Computed properties of Sc2ZnSi2 (P4/mbm)

This crystal was derived from Sc2AlSi2 (P4/mbm) by replacing Al by Zn.

Structure relaxed by r2SCAN in our DFT code. Relaxed separately: PBEsol (our DFT code), the machine-learned potential MACE-MPA-0 and SG4 (VASP).

Computing times, on virtual CPUs of a shared AMD EPYC server
Method | k-points | One run
r2SCAN (our DFT code) | 5×5×8 | 28 s on 1 CPU
PBEsol (our DFT code) | 5×5×8 | 21 s on 1 CPU
SG4 (VASP) | 5×5×8 | not given
r2SCAN+rVV10 (VASP) | 5×5×8 | not given
HSE06 (our DFT code) | 5×5×8 | 47 s on 4 CPUs
HSEsol (our DFT code) | 5×5×8 | 49 s on 4 CPUs
MACE-MPA-0 | n/a | under 1 s on 1 CPU
One run is the wall time to compute the 10-atom cell from scratch, at fixed geometry with those k-points, plus any analysis of its bands, orbitals and charges, which differs between methods.

The resistivity is only the part that phonons cause in a perfect, ordered crystal, by the Boltzmann equation with harmonic phonons and no thermal expansion. In tests, half of 74 compounds measured 1.1 to 2 times r2SCAN's value, or 1.2 to 2.1 times PBEsol's, in part from their defects. A quarter measured more, carbides often several times as much, and a few about a third less than was computed. The mean over directions is the inverse of the mean conductivity, and is near a polycrystal's value. SG4 is a GGA for solids, built on the semiclassical atom's expansion to fourth order. The density of states is a broadened average over interpolated bands, and can be 20% or more from the value at the Fermi level itself.

Property | r2SCAN | PBEsol | MACE-MPA-0 | SG4
Formation energy (eV/atom) | −0.715 | −0.735 | −0.646 | −0.768
Volume per atom (Å³) | 17.18 | 16.74 | 17.32 | 16.79
Resistivity from phonons at 300 K (mean over directions), in μΩ cm | 23.7 | 22.2 | n/a | n/a
Bulk modulus (GPa) | n/a | 105 | 87 | n/a
Density of states at E_F (states/eV per atom) | 0.26 | 0.27 | n/a | 0.27
Shear modulus (GPa) | n/a | 77 | 61 | n/a

It has no band gap in r2SCAN, and the states at the Fermi level are mainly Sc d and Si p. It has none in HSE06 or HSEsol either.

At 0 K, r2SCAN finds no imaginary vibration in a supercell of 120 atoms.

{"space_group": "P4/mbm (No. 127)", "abc_angstrom": [6.525, 6.525, 4.034], "angles": [90, 90, 90], "sites": [["Zn", "2b", 0, 0, 0.5], ["Si", "4h", 0.1259, 0.3741, 0.5], ["Sc", "4g", 0.3257, 0.1743, 0]]}